Relaxed structures: Ba2HfSe4

One point defect at a time was put into Ba2HfSe4: Se vacancy (site 1 of 3); Hf vacancy; Li interstitial. The perfect cell has 28 atoms. Its lattice was held, and the atoms relaxed.

A neutral Se vacancy (site 1 of 3) in Ba2HfSe4 (P21/m), 28-atom cell, relaxed in r2SCAN:
27
Lattice="-4.528 0 -8.7074 7.456 7.303 -0.0098 7.456 -7.303 -0.0098" pbc="T T T"
Ba 4.425 -1.826 -8.289
Ba 4.327 5.477 -8.256
Se 5.744 1.76 -8.015
Se -1.712 1.892 -8.005
Hf 8.063 -1.826 -7.125
Hf 0.659 -1.826 -6.964
Se 2.2 -3.701 -6.413
Se 2.2 0.049 -6.413
Se 9.495 0.07 -6.385
Se 2.039 3.581 -6.375
Se 6.111 5.477 -5.469
Ba -0.364 1.694 -4.933
Ba 7.092 1.957 -4.943
Ba 3.358 -1.826 -3.754
Ba 10.666 -1.826 -3.833
Se 4.298 -5.395 -3.246
Se 4.298 1.744 -3.246
Se 8.22 -3.601 -2.319
Se 0.803 -0.083 -2.268
Se 8.22 -0.051 -2.319
Se 8.259 3.734 -2.278
Hf 2.306 1.828 -1.738
Hf 9.762 1.824 -1.748
Se 12.117 -1.826 -0.851
Se 4.638 -1.826 -0.68
Ba 6.029 -5.464 -0.428
Ba 6.029 1.812 -0.428

A neutral Se vacancy (site 1 of 3) in Ba2HfSe4 (P21/m), 28-atom cell, relaxed in PBEsol:
27
Lattice="-4.4076 0 -8.6058 7.3081 7.1034 -0.0359 7.3081 -7.1034 -0.0359" pbc="T T T"
Ba 4.347 -1.776 -8.244
Ba 4.272 5.328 -8.179
Se 5.656 1.632 -7.931
Se -1.652 1.92 -7.895
Hf 7.912 -1.776 -7.067
Hf 0.691 -1.776 -6.888
Se 2.231 -3.637 -6.337
Se 2.231 0.085 -6.337
Se 9.375 0.089 -6.35
Se 2.066 3.462 -6.314
Se 6.016 5.328 -5.408
Ba -0.338 1.647 -4.883
Ba 6.97 1.905 -4.918
Ba 10.477 -1.776 -3.829
Ba 3.313 -1.776 -3.729
Se 4.213 -5.27 -3.255
Se 4.213 1.718 -3.255
Se 8.006 -3.464 -2.361
Se 8.006 -0.087 -2.361
Se 0.76 -0.111 -2.252
Se 8.068 3.663 -2.288
Hf 9.558 1.755 -1.761
Hf 2.25 1.796 -1.726
Se 11.914 -1.776 -0.895
Se 4.554 -1.776 -0.7
Ba 5.907 -5.317 -0.45
Ba 5.907 1.765 -0.45

A neutral Hf vacancy in Ba2HfSe4 (P21/m), 28-atom cell, relaxed in r2SCAN:
27
Lattice="-4.528 0 -8.7074 7.456 7.303 -0.0098 7.456 -7.303 -0.0098" pbc="T T T"
Ba 4.465 5.343 -8.431
Ba 4.559 -1.97 -8.003
Se -1.624 2.036 -8.04
Se 5.658 2.102 -8.02
Se 8.976 -1.064 -7.203
Hf 0.611 -1.768 -6.875
Se 2.163 4.07 -6.466
Se 1.911 -3.861 -6.334
Se 2.198 0.093 -6.32
Se -1.471 -1.364 -5.575
Se 5.941 -1.935 -5.206
Ba 7.019 -5.079 -4.987
Ba 6.916 1.112 -5.002
Ba 3.231 -1.966 -3.735
Ba 11.041 -1.936 -3.542
Se 4.247 -5.464 -3.256
Se 4.366 2.044 -3.206
Se 8.088 3.578 -2.383
Se 8.325 -3.547 -2.254
Se 0.779 -0.032 -2.265
Se 8.37 -0.222 -2.202
Hf 9.713 1.811 -1.753
Hf 2.336 1.833 -1.746
Se 4.755 -1.689 -0.64
Ba 6 -5.262 -0.535
Se 12.179 -1.189 -0.427
Ba 6.1 1.667 -0.388

A neutral Hf vacancy in Ba2HfSe4 (P21/m), 28-atom cell, relaxed in PBEsol:
27
Lattice="-4.4076 0 -8.6058 7.3081 7.1034 -0.0359 7.3081 -7.1034 -0.0359" pbc="T T T"
Ba 4.406 5.253 -8.369
Ba 4.477 -1.946 -7.932
Se -1.62 1.913 -7.947
Se 5.585 2.128 -7.901
Se 8.791 -1.001 -7.192
Hf 0.642 -1.735 -6.792
Se 2.145 3.932 -6.442
Se 1.957 -3.806 -6.243
Se 2.22 0.123 -6.239
Se -1.425 -1.307 -5.494
Se 5.898 -1.898 -5.181
Ba 6.912 -5.009 -4.966
Ba 6.845 1.125 -4.963
Ba 3.225 -1.917 -3.696
Ba 10.804 -1.868 -3.556
Se 4.18 -5.337 -3.246
Se 4.306 1.967 -3.208
Se 7.925 3.502 -2.403
Se 8.139 -3.428 -2.3
Se 0.708 -0.079 -2.315
Se 8.162 -0.245 -2.164
Hf 2.28 1.752 -1.764
Hf 9.541 1.757 -1.723
Se 4.705 -1.64 -0.656
Ba 5.912 -5.108 -0.546
Se 11.841 -1.071 -0.508
Ba 5.98 1.631 -0.396

A neutral Li interstitial in Ba2HfSe4 (P21/m), 28-atom cell, relaxed in r2SCAN:
29
Lattice="-4.528 0 -8.7074 7.456 7.303 -0.0098 7.456 -7.303 -0.0098" pbc="T T T"
Ba 4.323 -1.927 -8.298
Ba 4.464 5.337 -8.208
Se -1.729 1.948 -8.03
Se 5.697 1.864 -8.034
Hf 8.062 -1.872 -7.176
Hf 0.624 -1.878 -6.83
Se 9.599 -0.023 -6.55
Se 2.088 3.52 -6.574
Se 2.127 -3.79 -6.344
Se 2.165 -0.007 -6.316
Se 6.136 -1.825 -5.568
Se 6.037 5.493 -5.31
Ba 7.052 1.645 -4.992
Ba -0.409 1.832 -4.982
Ba 10.502 -1.928 -3.914
Ba 3.386 -1.91 -3.713
Se 4.247 -5.391 -3.263
Se 4.248 1.791 -3.263
Li 6.503 5.444 -2.715
Se 8.141 -3.663 -2.341
Se 8.194 -0.134 -2.321
Se 8.146 3.619 -2.295
Se 0.763 -0.124 -2.229
Hf 2.263 1.803 -1.751
Hf 9.716 1.765 -1.768
Se 12.021 -1.71 -0.936
Se 4.689 -1.8 -0.594
Ba 5.95 -5.445 -0.444
Ba 5.96 1.577 -0.446

A neutral Li interstitial in Ba2HfSe4 (P21/m), 28-atom cell, relaxed in PBEsol:
29
Lattice="-4.4076 0 -8.6058 7.3081 7.1034 -0.0359 7.3081 -7.1034 -0.0359" pbc="T T T"
Ba 4.256 -1.867 -8.218
Ba 4.405 5.163 -8.156
Se 5.587 1.817 -7.95
Se -1.64 1.982 -7.922
Hf 7.921 -1.833 -7.141
Hf 0.651 -1.841 -6.761
Se 9.47 -0.008 -6.515
Se 2.112 3.383 -6.511
Se 2.162 -3.734 -6.273
Se 2.191 0.013 -6.232
Se 6.04 -1.775 -5.496
Se 5.926 5.337 -5.28
Ba 6.935 1.609 -4.971
Ba -0.368 1.766 -4.926
Ba 10.292 -1.877 -3.921
Ba 3.335 -1.881 -3.68
Se 4.178 -5.283 -3.283
Se 4.188 1.821 -3.263
Li 6.316 5.287 -2.704
Se 7.927 -3.531 -2.354
Se 7.964 -0.182 -2.353
Se 7.991 3.52 -2.324
Se 0.761 -0.148 -2.215
Hf 9.531 1.662 -1.786
Hf 2.228 1.784 -1.735
Se 11.738 -1.553 -0.983
Se 4.625 -1.747 -0.624
Ba 5.83 -5.316 -0.465
Ba 5.86 1.528 -0.465
